CuAg5As2S8 (C2)

CuAg5As2S8 was derived from Cu3AsS4 (I-42m) by replacing 83.3% of the Cu by Ag in an ordered pattern.

Method
Structure relaxed by r2SCAN in the program VASP. Also run on that structure: the hybrid HSE06 (VASP). Relaxed separately: PBEsol (VASP).

Computing times, on virtual CPUs of a shared Intel Xeon server
Method | k-points | One run
r2SCAN (VASP) | 6×6×5 | 7.4 min on 16 CPUs
PBEsol (VASP) | 6×6×5 | 7.1 min on 8 CPUs
rMS-RPBEl (VASP) | 6×6×5 | 14 min on 12 CPUs
HSE06 (VASP) | 3×3×3 | 20 min on 16 CPUs
HSEsol (VASP) | 3×3×3 | 20 min on 16 CPUs
One run is the wall time to compute the 16-atom cell from scratch, at fixed geometry with those k-points, plus any analysis of its bands, orbitals and charges, which differs between methods.

The formation energy's elemental references include the S8 molecule.

Structure
The crystal is monoclinic, C2 (No. 5), with a = 8.074 Å, b = 10.682 Å, c = 8.070 Å, β = 90.1°. Its sites are S 4c (0.271, 0.3776, 0.527), 4c (0.248, 0.8623, 0.028), 4c (0.018, 0.6341, 0.253), 4c (0.035, 0.1259, 0.730); Ag 4c (0.235, 0.2508, 0.256), 2a (0, 0.4981, 0), 2b (0, 0.4879, 1/2), 2a (0, 0.0101, 0); Cu 2b (0, 0.0026, 1/2); As 4c (0.241, 0.7499, 0.255). Cu has 4 S at 2.29 Å; Ag has 4 S at 2.49 to 2.61 Å; As has 4 S at 2.18 to 2.24 Å.

Properties
Property | r2SCAN | HSE06 | PBEsol
Band gap (eV) | 0.63 | 1.45 | 0.15
Formation energy (eV/atom) | −0.175 | n/a | −0.104
Volume per atom (Å³) | 21.75 | n/a | 21.07
Harmonic-mean electron mass (m_e) | 0.140 | n/a | n/a
Harmonic-mean hole mass (m_e) | 0.42 | n/a | n/a

In r2SCAN the gap is direct in this ordered cell; the valence edge is mainly S p, Cu d and Ag d.

Stability
At 0 K, the machine-learned potential PET-MAD-S 1.6 finds no imaginary vibration in a supercell of 64 atoms.